Relaxed structures: Ta3W3Mo2

Films of Ta3W3Mo2 were cut with (010) or (100) faces. Each has the bulk's composition, and bare surfaces. Indices refer to the conventional cell of the ordered crystal (Immm). The in-plane lattice was held at the bulk's, and all atoms relaxed.

The (010) surface of Ta3W3Mo2 (Immm), 11.3 Å film, relaxed in r2SCAN:
40
Lattice="18.0957 0 0 0 3.2042 0 0 0 22.0454" pbc="T T F"
Ta 2.261 0 6.484
W 6.703 0 6.534
W 11.393 0 6.534
Ta 15.835 0 6.484
W 0 1.602 6.535
Ta 9.048 1.602 6.505
Mo 4.587 1.602 6.567
Mo 13.509 1.602 6.567
Ta 0 0 8.749
Mo 4.489 0 8.738
W 9.048 0 8.73
Mo 13.606 0 8.738
W 2.315 1.602 8.731
W 15.781 1.602 8.731
Ta 6.785 1.602 8.756
Ta 11.311 1.602 8.756
Ta 2.276 0 11.023
W 6.722 0 11.023
W 11.374 0 11.023
Ta 15.82 0 11.023
W 0 1.602 11.023
Mo 4.557 1.602 11.023
Ta 9.048 1.602 11.023
Mo 13.538 1.602 11.023
Ta 0 0 13.296
Mo 4.489 0 13.308
W 9.048 0 13.316
Mo 13.606 0 13.308
W 2.315 1.602 13.315
Ta 6.785 1.602 13.29
Ta 11.311 1.602 13.29
W 15.781 1.602 13.315
W 6.703 0 15.511
W 11.393 0 15.511
W 0 1.602 15.51
Mo 4.587 1.602 15.479
Ta 9.048 1.602 15.541
Mo 13.509 1.602 15.479
Ta 2.261 0 15.562
Ta 15.835 0 15.562

The (010) surface of Ta3W3Mo2 (Immm), 11.3 Å film, relaxed in PBEsol:
40
Lattice="17.9984 0 0 0 3.1862 0 0 0 22.0454" pbc="T T F"
Ta 2.255 0 6.515
Ta 15.743 0 6.515
Ta 8.999 1.593 6.531
W 6.673 0 6.566
W 11.325 0 6.566
W 0 1.593 6.572
Mo 4.557 1.593 6.605
Mo 13.442 1.593 6.605
W 8.999 0 8.744
W 2.302 1.593 8.747
W 15.696 1.593 8.747
Ta 0 0 8.766
Mo 4.467 0 8.754
Mo 13.531 0 8.754
Ta 6.748 1.593 8.772
Ta 11.25 1.593 8.772
Ta 2.267 0 11.023
W 6.687 0 11.023
W 11.311 0 11.023
Ta 15.731 0 11.023
W 0 1.593 11.023
Mo 4.531 1.593 11.023
Ta 8.999 1.593 11.023
Mo 13.467 1.593 11.023
Ta 0 0 13.28
Mo 4.467 0 13.291
W 8.999 0 13.301
Mo 13.531 0 13.291
W 2.302 1.593 13.298
Ta 6.748 1.593 13.274
Ta 11.25 1.593 13.274
W 15.696 1.593 13.298
Mo 4.557 1.593 15.441
Mo 13.442 1.593 15.441
Ta 2.255 0 15.53
W 6.673 0 15.479
W 11.325 0 15.479
Ta 15.743 0 15.53
W 0 1.593 15.474
Ta 8.999 1.593 15.514

The (100) surface of Ta3W3Mo2 (Immm), 8.0 Å film, relaxed in r2SCAN:
40
Lattice="18.0957 0 0 0 4.5507 0 0 0 19.3721" pbc="T T F"
Ta 6.632 0 6.542
Ta 11.464 0 6.542
Mo 4.843 2.275 6.585
Ta 9.048 2.275 6.586
Mo 13.252 2.275 6.585
W 2.351 0 6.702
W 15.745 0 6.702
W 0 2.275 6.728
W 9.048 0 8.017
Ta 0 0 8.076
Mo 4.491 0 8.071
Mo 13.604 0 8.071
Ta 2.294 2.275 8.059
W 6.783 2.275 8.077
W 11.312 2.275 8.077
Ta 15.802 2.275 8.059
W 2.326 0 9.686
Ta 6.792 0 9.686
Ta 11.304 0 9.686
W 15.769 0 9.686
W 0 2.275 9.686
Mo 4.602 2.275 9.686
Ta 9.048 2.275 9.686
Mo 13.494 2.275 9.686
Ta 0 0 11.296
Mo 4.491 0 11.302
Mo 13.604 0 11.302
Ta 2.294 2.275 11.313
W 6.783 2.275 11.295
W 11.312 2.275 11.295
Ta 15.802 2.275 11.313
W 9.048 0 11.355
W 0 2.275 12.644
W 2.351 0 12.67
W 15.745 0 12.67
Ta 6.632 0 12.83
Ta 11.464 0 12.83
Mo 4.843 2.275 12.787
Ta 9.048 2.275 12.786
Mo 13.252 2.275 12.787

The (100) surface of Ta3W3Mo2 (Immm), 8.0 Å film, relaxed in PBEsol:
40
Lattice="17.9984 0 0 0 4.5222 0 0 0 19.3721" pbc="T T F"
Ta 6.587 0 6.561
Ta 11.412 0 6.561
Mo 4.77 2.261 6.619
Ta 8.999 2.261 6.6
Mo 13.228 2.261 6.619
W 2.345 0 6.703
W 15.653 0 6.703
W 0 2.261 6.716
W 8.999 0 8.023
Ta 0 0 8.074
Mo 4.465 0 8.086
Mo 13.534 0 8.086
Ta 2.278 2.261 8.063
W 6.744 2.261 8.081
W 11.254 2.261 8.081
Ta 15.72 2.261 8.063
W 2.307 0 9.686
Ta 6.752 0 9.686
Ta 11.247 0 9.686
W 15.692 0 9.686
W 0 2.261 9.686
Mo 4.567 2.261 9.686
Ta 8.999 2.261 9.686
Mo 13.431 2.261 9.686
Ta 0 0 11.298
Mo 4.465 0 11.286
W 8.999 0 11.349
Mo 13.534 0 11.286
Ta 2.278 2.261 11.309
W 6.744 2.261 11.291
W 11.254 2.261 11.291
Ta 15.72 2.261 11.309
W 2.345 0 12.669
W 15.653 0 12.669
W 0 2.261 12.656
Ta 6.587 0 12.811
Ta 11.412 0 12.811
Mo 4.77 2.261 12.753
Ta 8.999 2.261 12.772
Mo 13.228 2.261 12.753
